Relaxed structures: TiMoSi

In TiMoSi, one Ti atom in 9 was replaced by Nb or Hf. All runs used one cell of 27 atoms, in which the atoms and the lattice relaxed.

TiMoSi (P31m), relaxed in r2SCAN:
{"group": "P31m", "cell": {"a": 6.904, "c": 3.27}, "sites": [["Mo", "3c", 0, 0.7353, 0.9999], ["Si", "1a", 0, 0, 0.4998], ["Si", "2b", "1/3", "2/3", 0], ["Ti", "3c", 0, 0.391, 0.5002]]}

TiMoSi (P31m), relaxed in PBEsol:
{"group": "P31m", "cell": {"a": 6.873, "c": 3.242}, "sites": [["Mo", "3c", 0, 0.7349, 0.9999], ["Si", "1a", 0, 0, 0.4999], ["Si", "2b", "1/3", "2/3", 0], ["Ti", "3c", 0, 0.3916, 0.5002]]}

TiMoSi (P31m), relaxed in r2SCAN+SOC:
{"group": "P31m", "cell": {"a": 6.903, "c": 3.271}, "sites": [["Mo", "3c", 0, 0.7353, 0.9998], ["Si", "1a", 0, 0, 0.4998], ["Si", "2b", "1/3", "2/3", 0], ["Ti", "3c", 0, 0.3912, 0.5002]]}

TiMoSi (P31m), relaxed in HSE12s:
{"group": "P31m", "cell": {"a": 6.875, "c": 3.242}, "sites": [["Mo", "3c", 0, 0.7347, 0.9995], ["Si", "1a", 0, 0, 0.4993], ["Si", "2b", "1/3", "2/3", 0.0002], ["Ti", "3c", 0, 0.3875, 0.5005]]}

TiMoSi (P31m), relaxed in HSE06:
{"group": "P31m", "cell": {"a": 6.892, "c": 3.243}, "sites": [["Mo", "3c", 0, 0.7349, 0.0005], ["Si", "1a", 0, 0, 0.5007], ["Si", "2b", "1/3", "2/3", 0.9998], ["Ti", "3c", 0, 0.3872, 0.4995]]}

Nb substituting for Ti in TiMoSi (P31m), 1 in 9, relaxed in r2SCAN:
27
Lattice="-3.4463 5.978 3.2796 -3.4544 -5.9832 3.2805 6.9002 0.0044 3.2796" pbc="T T T"
Ti -1.361 -2.358 1.627
Si -0.002 -0.004 1.641
Ti 2.718 0.04 1.641
Ti -1.324 2.374 1.641
Mo -2.545 -4.408 3.284
Si 3.439 -1.989 3.28
Mo 0.911 -1.575 3.281
Mo -1.819 0.001 3.281
Mo 5.075 -0.003 3.279
Mo 0.914 1.584 3.277
Si -3.442 1.984 3.28
Si 3.466 1.991 3.298
Si -0.008 3.997 3.298
Mo -2.54 4.393 3.279
Ti 2.056 -3.641 4.918
Nb -1.377 -2.384 4.921
Ti -4.182 -0.04 4.918
Si 0.009 0.015 4.922
Ti 2.708 0.004 4.919
Ti -1.351 2.348 4.919
Ti 2.101 3.639 4.931
Si 3.437 -1.992 6.54
Si -3.444 1.981 6.54
Mo 0.906 -1.576 6.56
Mo -1.817 -0.003 6.56
Mo 0.919 1.593 6.561
Si 0.003 0.005 8.198

Nb substituting for Ti in TiMoSi (P31m), 1 in 9, relaxed in PBEsol:
27
Lattice="-3.4306 5.9528 3.2494 -3.4403 -5.9589 3.2502 6.8705 0.0054 3.2494" pbc="T T T"
Ti -1.356 -2.348 1.613
Si -0.001 -0.002 1.625
Ti 2.711 0.037 1.626
Ti -1.324 2.366 1.626
Mo 5.052 -0.001 3.249
Mo 0.911 1.578 3.247
Mo -2.526 4.374 3.249
Mo -2.533 -4.388 3.252
Si 3.425 -1.98 3.25
Mo 0.907 -1.571 3.251
Mo -1.814 0 3.251
Si -3.427 1.976 3.25
Si 3.45 1.983 3.271
Si -0.008 3.98 3.271
Ti 2.05 -3.62 4.872
Nb -1.374 -2.381 4.875
Ti -4.161 -0.035 4.872
Si 0.008 0.013 4.877
Ti 2.7 0.005 4.874
Ti -1.345 2.34 4.874
Ti 2.09 3.619 4.885
Si 3.422 -1.982 6.477
Mo 0.903 -1.573 6.499
Mo -1.813 -0.004 6.499
Mo 0.916 1.586 6.501
Si -3.427 1.972 6.477
Si 0.002 0.004 8.122

Nb substituting for Ti in TiMoSi (P31m), 1 in 9, relaxed in r2SCAN+SOC:
27
Lattice="-3.4459 5.9774 3.2807 -3.4541 -5.9826 3.2816 6.8996 0.0045 3.2807" pbc="T T T"
Ti -1.362 -2.358 1.628
Si -0.002 -0.004 1.642
Ti 2.719 0.04 1.642
Ti -1.325 2.374 1.642
Mo -2.545 -4.408 3.285
Si 3.439 -1.989 3.281
Mo 0.911 -1.575 3.283
Mo -1.819 0.001 3.283
Mo 5.075 -0.003 3.28
Mo 0.914 1.583 3.278
Si -3.442 1.984 3.281
Si 3.465 1.991 3.3
Si -0.008 3.996 3.3
Mo -2.54 4.393 3.28
Ti 2.055 -3.64 4.919
Nb -1.377 -2.385 4.923
Ti -4.18 -0.04 4.919
Si 0.009 0.015 4.924
Ti 2.709 0.004 4.921
Ti -1.351 2.349 4.921
Ti 2.1 3.637 4.933
Si 3.437 -1.992 6.542
Si -3.444 1.98 6.542
Mo 0.906 -1.575 6.562
Mo -1.817 -0.003 6.562
Mo 0.919 1.592 6.563
Si 0.002 0.004 8.201

Nb substituting for Ti in TiMoSi (P31m), 1 in 9, relaxed in HSE12s:
27
Lattice="-3.4306 5.949 3.2555 -3.4378 -5.9544 3.2578 6.8673 0.0035 3.2555" pbc="T T T"
Ti -1.349 -2.337 1.609
Si -0.003 -0.006 1.629
Ti 2.671 0.048 1.632
Ti -1.294 2.338 1.632
Mo -2.532 -4.386 3.26
Si 3.419 -1.983 3.252
Mo 0.908 -1.573 3.259
Mo -1.817 0 3.259
Mo 5.042 -0.008 3.257
Mo 0.913 1.581 3.251
Si -3.427 1.97 3.252
Si 3.451 1.983 3.273
Si -0.008 3.981 3.273
Mo -2.528 4.363 3.257
Ti 2.053 -3.652 4.88
Nb -1.345 -2.329 4.891
Ti -4.189 -0.049 4.88
Si 0.015 0.025 4.884
Ti 2.68 -0.002 4.881
Ti -1.341 2.32 4.881
Ti 2.101 3.639 4.898
Si 3.423 -1.99 6.499
Mo 0.904 -1.567 6.51
Mo -1.809 0 6.51
Mo 0.92 1.593 6.518
Si -3.435 1.97 6.499
Si 0.001 0.002 8.142

Nb substituting for Ti in TiMoSi (P31m), 1 in 9, relaxed in HSE06:
27
Lattice="-3.4404 5.9651 3.2539 -3.4472 -5.9707 3.257 6.8861 0.0031 3.2539" pbc="T T T"
Ti -1.351 -2.34 1.609
Si -0.003 -0.006 1.629
Ti 2.677 0.051 1.631
Ti -1.294 2.344 1.631
Mo 0.915 1.584 3.249
Mo -2.54 -4.399 3.26
Si 3.43 -1.989 3.251
Mo 0.911 -1.577 3.257
Mo -1.821 0.001 3.257
Mo 5.057 -0.008 3.256
Si -3.437 1.976 3.251
Si 3.461 1.988 3.271
Si -0.009 3.991 3.271
Mo -2.536 4.376 3.256
Ti 2.057 -3.666 4.877
Nb -1.349 -2.337 4.89
Ti -4.203 -0.052 4.877
Si 0.014 0.024 4.882
Ti 2.684 -0.002 4.879
Ti -1.344 2.324 4.879
Ti 2.109 3.652 4.895
Si 3.433 -1.996 6.496
Mo 0.906 -1.571 6.508
Mo -1.813 -0.001 6.508
Mo 0.921 1.595 6.515
Si -3.445 1.975 6.496
Si 0.001 0.002 8.139

Hf substituting for Ti in TiMoSi (P31m), 1 in 9, relaxed in r2SCAN:
27
Lattice="-3.4618 5.9916 3.2914 -3.4585 -5.9903 3.2925 6.9198 -0.0022 3.2914" pbc="T T T"
Ti -1.348 -2.335 1.626
Si 0.005 0.008 1.645
Ti 2.706 0.034 1.657
Ti -1.324 2.36 1.657
Mo -2.551 -4.419 3.267
Si 3.459 -1.997 3.292
Mo 0.927 -1.578 3.276
Mo -1.83 0.014 3.276
Mo 5.093 -0.005 3.295
Mo 0.91 1.576 3.316
Si -3.459 1.997 3.292
Si 3.486 1.983 3.347
Si -0.025 4.011 3.347
Mo -2.551 4.408 3.295
Ti 2.063 -3.666 4.924
Hf -1.37 -2.373 4.938
Ti -4.206 -0.046 4.924
Si 0.006 0.01 4.941
Ti 2.701 0.007 4.939
Ti -1.345 2.342 4.939
Ti 2.109 3.654 4.954
Si 3.441 -2.005 6.526
Si -3.457 1.978 6.526
Mo 0.926 -1.575 6.597
Mo -1.827 0.014 6.597
Mo 0.916 1.586 6.589
Si -0.002 -0.003 8.23

Hf substituting for Ti in TiMoSi (P31m), 1 in 9, relaxed in PBEsol:
27
Lattice="-3.4465 5.9641 3.2631 -3.4425 -5.9625 3.2644 6.8883 -0.0027 3.2631" pbc="T T T"
Ti -1.343 -2.326 1.61
Si 0.007 0.012 1.63
Ti 2.701 0.035 1.643
Ti -1.32 2.356 1.643
Mo -2.538 -4.396 3.236
Mo 0.923 -1.572 3.248
Mo -1.823 0.013 3.248
Si 3.442 -1.988 3.265
Mo 5.069 -0.005 3.267
Mo 0.908 1.572 3.289
Si -3.443 1.987 3.265
Si 3.469 1.974 3.322
Si -0.025 3.992 3.322
Mo -2.539 4.387 3.267
Ti 2.05 -3.647 4.882
Hf -1.366 -2.366 4.895
Ti -4.183 -0.048 4.882
Si 0.006 0.01 4.9
Ti 2.692 0.006 4.897
Ti -1.341 2.334 4.897
Ti 2.096 3.63 4.914
Si 3.426 -1.995 6.465
Mo 0.922 -1.572 6.54
Mo -1.823 0.012 6.54
Mo 0.912 1.58 6.533
Si -3.441 1.969 6.465
Si -0.003 -0.006 8.158

Hf substituting for Ti in TiMoSi (P31m), 1 in 9, relaxed in r2SCAN+SOC:
27
Lattice="-3.4613 5.9908 3.2923 -3.4581 -5.9896 3.2935 6.9188 -0.0022 3.2923" pbc="T T T"
Ti -1.349 -2.336 1.627
Si 0.005 0.008 1.645
Ti 2.707 0.033 1.658
Ti -1.325 2.36 1.658
Mo -2.551 -4.419 3.269
Si 3.458 -1.997 3.293
Mo 0.927 -1.577 3.277
Mo -1.829 0.014 3.277
Mo 5.093 -0.005 3.296
Mo 0.91 1.576 3.316
Si -3.459 1.997 3.293
Si 3.485 1.983 3.347
Si -0.025 4.01 3.347
Mo -2.551 4.408 3.296
Ti 2.063 -3.664 4.925
Hf -1.37 -2.373 4.939
Ti -4.205 -0.045 4.925
Si 0.006 0.01 4.943
Ti 2.702 0.006 4.94
Ti -1.345 2.343 4.94
Ti 2.108 3.652 4.955
Si 3.441 -2.004 6.529
Si -3.457 1.978 6.529
Mo 0.926 -1.575 6.599
Mo -1.827 0.014 6.599
Mo 0.915 1.585 6.59
Si -0.002 -0.003 8.232

Hf substituting for Ti in TiMoSi (P31m), 1 in 9, relaxed in HSE12s:
27
Lattice="-3.4525 5.971 3.2625 -3.4458 -5.9683 3.2646 6.8973 -0.0044 3.2625" pbc="T T T"
Ti -1.331 -2.305 1.61
Si 0.003 0.005 1.632
Ti 2.662 0.033 1.645
Ti -1.303 2.322 1.645
Mo -2.541 -4.401 3.241
Mo 0.929 -1.576 3.246
Mo -1.829 0.017 3.246
Mo 5.074 -0.007 3.267
Mo 0.907 1.571 3.287
Si 3.478 1.975 3.322
Si -0.029 4 3.322
Mo -2.543 4.39 3.267
Ti 2.066 -3.678 4.876
Hf -1.354 -2.345 4.897
Ti -4.218 -0.05 4.876
Si 0.008 0.013 4.897
Ti 2.665 0.003 4.896
Ti -1.33 2.309 4.896
Ti 2.118 3.668 4.91
Si 3.427 -2.004 6.468
Mo 0.93 -1.567 6.543
Mo -1.822 0.022 6.543
Mo 0.915 1.585 6.533
Si -3.449 1.966 6.468
Si 3.449 1.987 6.522
Si -0.004 3.98 6.522
Si 0 0 8.162

Hf substituting for Ti in TiMoSi (P31m), 1 in 9, relaxed in HSE06:
27
Lattice="-3.4598 5.9853 3.2627 -3.4546 -5.9836 3.265 6.9133 -0.0036 3.2627" pbc="T T T"
Ti -1.334 -2.31 1.61
Si 0.003 0.005 1.632
Ti 2.667 0.035 1.645
Ti -1.304 2.327 1.645
Mo -2.548 -4.413 3.242
Mo 0.93 -1.579 3.246
Mo -1.832 0.016 3.246
Si 3.456 -1.995 3.26
Mo 5.086 -0.006 3.267
Mo 0.909 1.574 3.287
Si -3.455 1.996 3.26
Si 3.487 1.981 3.322
Si -0.028 4.01 3.322
Mo -2.549 4.402 3.267
Ti 2.071 -3.689 4.876
Hf -1.358 -2.352 4.897
Ti -4.23 -0.05 4.876
Si 0.006 0.011 4.898
Ti 2.669 0.005 4.896
Ti -1.33 2.314 4.896
Ti 2.124 3.678 4.911
Si 3.435 -2.007 6.468
Mo 0.931 -1.571 6.544
Mo -1.826 0.021 6.544
Mo 0.917 1.587 6.533
Si -3.456 1.972 6.468
Si -0.001 -0.001 8.162
